Relaxed structures: SrCaW2O8

In SrCaW2O8, a fraction x of the W atoms was replaced by Mo. Every composition used one cell of 12 atoms with 2 of these sites, and the atoms and the lattice relaxed.

SrCaMo2O8 (I-4), relaxed in PBE (Quantum ESPRESSO):
{"group": "I-4", "cell": {"a": 5.371, "c": 11.855}, "sites": [["Ca", "2d", 0, 0.5, 0.75], ["Mo", "2a", 0, 0, 0], ["Mo", "2c", 0, 0.5, 0.25], ["O", "8g", 0.1335, 0.7581, 0.9162], ["O", "8g", 0.1468, 0.2612, 0.3307], ["Sr", "2b", 0, 0, 0.5]]}
